Relaxed structures: HfO2

In HfO2, a fraction x of the Hf atoms was replaced by Zr. Every composition used one cell of 12 atoms with 4 of these sites, and the atoms and the lattice relaxed.

HfO2 (Pca21), relaxed in AM05 (VASP):
{"group": "Pca2_1", "cell": {"a": 5.206, "b": 4.997, "c": 5.02}, "sites": [["Hf", "4a", 0.0335, 0.2322, 0.9995], ["O", "4a", 0.1323, 0.4285, 0.3614], ["O", "4a", 0.2342, 0.96, 0.7505]]}

HfO2 (Pca21), relaxed in vdW-DF3-opt2 (Quantum ESPRESSO):
{"group": "Pca2_1", "cell": {"a": 5.239, "b": 5.022, "c": 5.049}, "sites": [["Hf", "4a", 0.0326, 0.2327, 0.9992], ["O", "4a", 0.1317, 0.4283, 0.3623], ["O", "4a", 0.2332, 0.9598, 0.7498]]}

Hf3ZrO8 (P1), relaxed in r2SCAN (our DFT code):
12
Lattice="5.2563 0.0007 0.0041 0.0007 5.0412 -0.0066 0.004 -0.0066 5.0691" pbc="T T T"
Zr 0.161 1.184 -0.001
Hf 2.795 3.871 0.002
O 4.033 0.183 1.276
O 1.413 4.839 1.271
O 0.709 2.168 1.841
O 3.341 2.856 1.813
Hf 2.458 1.173 2.537
Hf 5.086 3.868 2.534
O 3.839 0.186 3.802
O 1.222 4.84 3.799
O 1.944 2.167 4.359
O 4.563 2.88 4.355

HfZrO4 (Pc), relaxed in r2SCAN (our DFT code):
{"group": "Pc", "cell": {"a": 5.079, "b": 5.052, "c": 5.266, "beta": 90.17}, "sites": [["Hf", "2a", 0.4997, 0.2325, 0.4668], ["O", "2a", 0.1413, 0.4287, 0.3696], ["O", "2a", 0.2505, 0.0377, 0.7293], ["O", "2a", 0.6391, 0.4337, 0.1369], ["O", "2a", 0.7475, 0.0374, 0.7676], ["Zr", "2a", 0.9993, 0.2341, 0.0297]]}

HfZrO4 (Pc), relaxed in AM05 (VASP):
{"group": "Pc", "cell": {"a": 5.048, "b": 5.026, "c": 5.232, "beta": 90.2}, "sites": [["Hf", "2a", 0.5007, 0.2316, 0.4657], ["O", "2a", 0.141, 0.4262, 0.371], ["O", "2a", 0.2508, 0.0389, 0.731], ["O", "2a", 0.6379, 0.433, 0.1369], ["O", "2a", 0.7465, 0.0383, 0.7653], ["Zr", "2a", 0.0004, 0.2336, 0.0301]]}

HfZrO4 (Pc), relaxed in vdW-DF3-opt2 (Quantum ESPRESSO):
{"group": "Pc", "cell": {"a": 5.07, "b": 5.045, "c": 5.26, "beta": 90.12}, "sites": [["Hf", "2a", 0.5011, 0.2323, 0.4664], ["O", "2a", 0.1391, 0.4257, 0.3713], ["O", "2a", 0.2515, 0.04, 0.7313], ["O", "2a", 0.6366, 0.4318, 0.135], ["O", "2a", 0.7481, 0.0387, 0.7659], ["Zr", "2a", 0.001, 0.2333, 0.03]]}

ZrO2 (Pca21), relaxed in AM05 (VASP):
{"group": "Pca2_1", "cell": {"a": 5.261, "b": 5.054, "c": 5.075}, "sites": [["O", "4a", 0.1332, 0.4305, 0.3598], ["O", "4a", 0.2313, 0.9624, 0.7521], ["Zr", "4a", 0.0313, 0.2329, 0.9994]]}

ZrO2 (Pca21), relaxed in vdW-DF3-opt2 (Quantum ESPRESSO):
{"group": "Pca2_1", "cell": {"a": 5.283, "b": 5.069, "c": 5.092}, "sites": [["O", "4a", 0.1318, 0.4289, 0.3622], ["O", "4a", 0.2323, 0.9612, 0.7505], ["Zr", "4a", 0.0313, 0.2327, 0.9986]]}
